Computed properties of Mg2ThS4 (Cmmm)

This crystal was modelled from Ca2ThTe4 (Cmmm) by replacing Te by S, then replacing Ca by Mg.

Method
The geometry is from r2SCAN (our DFT code, 500 eV cutoff) under symmetry constraints. Single-point runs followed with the hybrid HSE06 (our DFT code) and the hybrid DD-RSH-CAM+SOC (our DFT code). Values from PBEsol (our DFT code) follow a separate relaxation.

Computing times, on virtual CPUs of a shared AMD EPYC server
Method | k-points | One run
r2SCAN (our DFT code) | 4×4×6 | 28 s on 1 CPU
PBEsol (our DFT code) | 4×4×6 | 20 s on 1 CPU
MGGAC (VASP) | 4×4×6 | not given
HSE06 (our DFT code) | 2×2×4 | 35 s on 1 CPU
DD-RSH-CAM+SOC (our DFT code) | 2×2×4 | 4 min on 1 CPU
HSE06+BSE (VASP) | 4×4×6 | not given
One run is the wall time to compute the 7-atom cell from scratch, at fixed geometry with those k-points, plus any analysis of its bands, orbitals and charges, which differs between methods. One run of DD-RSH-CAM+SOC (our DFT code) leaves out the run for its permittivity. The time of a method with +BSE in its name includes its semilocal bands and screening, but not the run whose gap it borrows.

The formation energy's elemental references include the S8 molecule. DD-RSH-CAM is a range-separated dielectric-dependent hybrid on PBE, with full exact exchange at short range and a share 1/ε∞ at long range. Its range is here the published mean, and isn't fitted. By the cell's electronic permittivity in r2SCAN, 1/ε∞ is 18.9%.

Properties
Property | Method and value
Band gap (eV) | r2SCAN gives 2.74, HSE06 gives 3.13, PBEsol gives 2.05, DD-RSH-CAM+SOC gives 3.41
Formation energy (eV/atom) | r2SCAN gives −1.774, PBEsol gives −1.544
Volume per atom (Å³) | r2SCAN gives 22.89, PBEsol gives 22.18
Mean static permittivity | r2SCAN gives 21.7, PBEsol gives 19.7
Bulk modulus (GPa) | PBEsol gives 48
Harmonic-mean hole mass (m_e) | r2SCAN gives 0.85, PBEsol gives 0.79
Mean electronic permittivity | r2SCAN gives 5.28, PBEsol gives 6.10
Shear modulus (GPa) | PBEsol gives 27
Debye temperature from elasticity (K) | PBEsol gives 292
Highest TO phonon at Γ (cm⁻¹) | r2SCAN gives 312, PBEsol gives 308

In r2SCAN the gap is indirect; the valence edge is mainly S p. Excitons were added by the Bethe-Salpeter equation (HSE06+BSE, in VASP), on r2SCAN bands moved rigidly to the gap of HSE06. The equation's k-mesh and limited bands can put its refractive index 5% off, or 10% near the absorption edge. HSE06's gap is often 1 to 3 eV too narrow in a wide-gap crystal, and about 1 eV in a thin film, which puts the excitons too low by as much, and an index up to 15% too high. In HSE06+BSE, the mean refractive index at 589 nm is 2.66.

Stability
At 0 K, r2SCAN finds no imaginary vibration at the zone centre.

Structure
Orthorhombic, Cmmm (No. 65), with a = 7.432 Å, b = 10.825 Å, c = 3.984 Å
Mg 4e (1/4, 1/4, 0)
S 4g (0.245, 0, 0), 4j (0, 0.2449, 1/2)
Th 2c (0, 1/2, 1/2)

Th has 6 S at 2.75 to 2.76 Å; Mg has 6 S at 2.71 to 2.72 Å.